Relaxed structures: In4TeSe2S

In In4TeSe2S, every In atom was replaced by Al or Ga. Each began in the structure of In4TeSe2S, and the atoms and the lattice relaxed within its symmetry.

In4TeSe2S (P3m1), relaxed in PBE+D3(BJ) (VASP):
{"group": "P3m1", "cell": {"a": 4.073, "c": 16.637}, "sites": [["In", "1a", 0, 0, 0.0892], ["In", "1a", 0, 0, 0.9219], ["In", "1c", "2/3", "1/3", 0.4168], ["In", "1c", "2/3", "1/3", 0.5853], ["S", "1a", 0, 0, 0.6501], ["Se", "1a", 0, 0, 0.3412], ["Se", "1b", "1/3", "2/3", 0.1655], ["Te", "1b", "1/3", "2/3", 0.83]]}

Al4TeSe2S (P3m1), relaxed in PBE+D3(BJ) (VASP):
{"group": "P3m1", "cell": {"a": 3.771, "c": 16.302}, "sites": [["Al", "1a", 0, 0, 0.0841], ["Al", "1a", 0, 0, 0.9275], ["Al", "1c", "2/3", "1/3", 0.4228], ["Al", "1c", "2/3", "1/3", 0.5799], ["S", "1a", 0, 0, 0.6389], ["Se", "1a", 0, 0, 0.3521], ["Se", "1b", "1/3", "2/3", 0.1549], ["Te", "1b", "1/3", "2/3", 0.8397]]}
